Relaxed structures: AsP

In AsP, one P atom in 26 was replaced by S or Te. All runs used one cell of 52 atoms, in which the atoms and the lattice relaxed.

AsP (R-3m), relaxed in r2SCAN+D3(BJ):
{"group": "R-3m", "cell": {"a": 3.529, "c": 22.359}, "sites": [["As", "6c", 0, 0, 0.0966], ["P", "6c", 0, 0, 0.3743]]}

AsP (R-3m), relaxed in rVV10:
{"group": "R-3m", "cell": {"a": 3.646, "c": 22.354}, "sites": [["As", "6c", 0, 0, 0.1034], ["P", "6c", 0, 0, 0.3809]]}

AsP (R-3m), relaxed in r2SCAN+rVV10:
{"group": "R-3m", "cell": {"a": 3.538, "c": 22.595}, "sites": [["As", "6c", 0, 0, 0.0961], ["P", "6c", 0, 0, 0.3741]]}

AsP (R-3m), relaxed in HSE06+D3(BJ) (doubtful: it relaxed to a cell whose proportions differ from the given one's by over 8%):
{"group": "R-3m", "cell": {"a": 3.542, "c": 19.669}, "sites": [["As", "6c", 0, 0, 0.1062], ["P", "6c", 0, 0, 0.3776]]}

S substituting for P in AsP (R-3m), 1 in 26, relaxed in r2SCAN+D3(BJ):
{"group": "R3", "cell": {"a": 12.744, "c": 22.299}, "sites": [["As", "3a", 0, 0, 0.4417], ["As", "3a", 0, 0, 0.635], ["As", "9b", 0.0255, 0.4362, 0.3018], ["As", "9b", 0.026, 0.4363, 0.1073], ["As", "9b", 0.0512, 0.872, 0.7743], ["As", "9b", 0.0555, 0.8617, 0.9727], ["As", "9b", 0.1022, 0.7441, 0.3015], ["As", "9b", 0.1029, 0.7435, 0.1078], ["As", "9b", 0.1792, 0.0513, 0.3013], ["As", "9b", 0.1793, 0.0512, 0.1076], ["P", "3a", 0, 0, 0.1636], ["P", "9b", 0.0248, 0.4358, 0.5795], ["P", "9b", 0.026, 0.4364, 0.8299], ["P", "9b", 0.0505, 0.871, 0.245], ["P", "9b", 0.0517, 0.8726, 0.4974], ["P", "9b", 0.1013, 0.7428, 0.5796], ["P", "9b", 0.1026, 0.7435, 0.8302], ["P", "9b", 0.1788, 0.0497, 0.5791], ["P", "9b", 0.1814, 0.0518, 0.8297], ["S", "3a", 0, 0, 0.9252]]}

S substituting for P in AsP (R-3m), 1 in 26, relaxed in rVV10:
{"group": "R3", "cell": {"a": 13.171, "c": 22.313}, "sites": [["As", "3a", 0, 0, 0.4344], ["As", "3a", 0, 0, 0.6417], ["As", "9b", 0.0254, 0.4363, 0.3094], ["As", "9b", 0.0255, 0.4357, 0.1002], ["As", "9b", 0.0515, 0.8719, 0.7667], ["As", "9b", 0.0548, 0.863, 0.9797], ["As", "9b", 0.1026, 0.7441, 0.1007], ["As", "9b", 0.1039, 0.7453, 0.3083], ["As", "9b", 0.1783, 0.0506, 0.3082], ["As", "9b", 0.179, 0.0513, 0.1013], ["P", "3a", 0, 0, 0.1575], ["P", "9b", 0.0249, 0.4361, 0.5871], ["P", "9b", 0.026, 0.4357, 0.8232], ["P", "9b", 0.0506, 0.8711, 0.2518], ["P", "9b", 0.0521, 0.8725, 0.4899], ["P", "9b", 0.1008, 0.7422, 0.5873], ["P", "9b", 0.1028, 0.744, 0.8233], ["P", "9b", 0.1789, 0.049, 0.5859], ["P", "9b", 0.1794, 0.0514, 0.8225], ["S", "3a", 0, 0, 0.93]]}

S substituting for P in AsP (R-3m), 1 in 26, relaxed in r2SCAN+rVV10:
{"group": "R3", "cell": {"a": 12.776, "c": 22.529}, "sites": [["As", "3a", 0, 0, 0.4421], ["As", "3a", 0, 0, 0.6346], ["As", "9b", 0.0254, 0.4362, 0.3014], ["As", "9b", 0.0259, 0.4363, 0.1078], ["As", "9b", 0.0512, 0.8719, 0.7747], ["As", "9b", 0.0556, 0.8613, 0.9724], ["As", "9b", 0.1022, 0.7442, 0.301], ["As", "9b", 0.103, 0.7436, 0.1082], ["As", "9b", 0.1791, 0.0512, 0.3008], ["As", "9b", 0.1793, 0.0512, 0.1081], ["P", "3a", 0, 0, 0.1635], ["P", "9b", 0.0248, 0.4358, 0.5796], ["P", "9b", 0.0261, 0.4363, 0.8298], ["P", "9b", 0.0504, 0.8709, 0.245], ["P", "9b", 0.0518, 0.8725, 0.4973], ["P", "9b", 0.1013, 0.7427, 0.5796], ["P", "9b", 0.1026, 0.7435, 0.8301], ["P", "9b", 0.1788, 0.0495, 0.5792], ["P", "9b", 0.1811, 0.0517, 0.8296], ["S", "3a", 0, 0, 0.9259]]}

Te substituting for P in AsP (R-3m), 1 in 26, relaxed in r2SCAN+D3(BJ):
{"group": "R3", "cell": {"a": 12.816, "c": 22.258}, "sites": [["As", "3a", 0, 0, 0.0567], ["As", "3a", 0, 0, 0.2497], ["As", "9b", 0.025, 0.5863, 0.7239], ["As", "9b", 0.0269, 0.5905, 0.9173], ["As", "9b", 0.0489, 0.176, 0.3913], ["As", "9b", 0.0511, 0.1792, 0.5848], ["As", "9b", 0.1029, 0.3594, 0.7228], ["As", "9b", 0.1044, 0.3632, 0.919], ["As", "9b", 0.181, 0.1294, 0.9199], ["As", "9b", 0.187, 0.7256, 0.3829], ["P", "3a", 0, 0, 0.5289], ["P", "9b", 0.0213, 0.5898, 0.4446], ["P", "9b", 0.026, 0.5899, 0.1958], ["P", "9b", 0.0488, 0.1784, 0.1127], ["P", "9b", 0.052, 0.1823, 0.8658], ["P", "9b", 0.0999, 0.3543, 0.4451], ["P", "9b", 0.1035, 0.3597, 0.1956], ["P", "9b", 0.1791, 0.1274, 0.1943], ["P", "9b", 0.1793, 0.1287, 0.4479], ["Te", "3a", 0, 0, 0.7733]]}

Te substituting for P in AsP (R-3m), 1 in 26, relaxed in rVV10:
{"group": "R3", "cell": {"a": 13.213, "c": 22.505}, "sites": [["As", "3a", 0, 0, 0.2807], ["As", "3a", 0, 0, 0.4866], ["As", "9b", 0.0251, 0.5855, 0.9478], ["As", "9b", 0.0263, 0.5902, 0.1545], ["As", "9b", 0.0487, 0.1753, 0.6151], ["As", "9b", 0.051, 0.1786, 0.8215], ["As", "9b", 0.103, 0.3595, 0.9458], ["As", "9b", 0.1037, 0.3634, 0.1568], ["As", "9b", 0.1814, 0.1295, 0.159], ["As", "9b", 0.1899, 0.7242, 0.6075], ["P", "3a", 0, 0, 0.7657], ["P", "9b", 0.0218, 0.5905, 0.6671], ["P", "9b", 0.0249, 0.5888, 0.4337], ["P", "9b", 0.0482, 0.1786, 0.3362], ["P", "9b", 0.0513, 0.1803, 0.105], ["P", "9b", 0.1007, 0.3547, 0.6676], ["P", "9b", 0.1031, 0.3596, 0.4331], ["P", "9b", 0.1796, 0.1287, 0.6716], ["P", "9b", 0.1796, 0.1271, 0.4321], ["Te", "3a", 0, 0, 0.0034]]}

Te substituting for P in AsP (R-3m), 1 in 26, relaxed in r2SCAN+rVV10:
{"group": "R3", "cell": {"a": 12.848, "c": 22.482}, "sites": [["As", "3a", 0, 0, 0.0573], ["As", "3a", 0, 0, 0.2493], ["As", "9b", 0.0251, 0.5863, 0.7244], ["As", "9b", 0.0268, 0.5904, 0.9169], ["As", "9b", 0.0489, 0.176, 0.3918], ["As", "9b", 0.051, 0.1791, 0.5843], ["As", "9b", 0.103, 0.3595, 0.7233], ["As", "9b", 0.1043, 0.3631, 0.9185], ["As", "9b", 0.1809, 0.1293, 0.9194], ["As", "9b", 0.1869, 0.7255, 0.3835], ["P", "3a", 0, 0, 0.5288], ["P", "9b", 0.0213, 0.5899, 0.4446], ["P", "9b", 0.0259, 0.5899, 0.1958], ["P", "9b", 0.0488, 0.1784, 0.1127], ["P", "9b", 0.0519, 0.1822, 0.8656], ["P", "9b", 0.0999, 0.3544, 0.4451], ["P", "9b", 0.1034, 0.3596, 0.1956], ["P", "9b", 0.1791, 0.1275, 0.1944], ["P", "9b", 0.1793, 0.1288, 0.4479], ["Te", "3a", 0, 0, 0.7733]]}
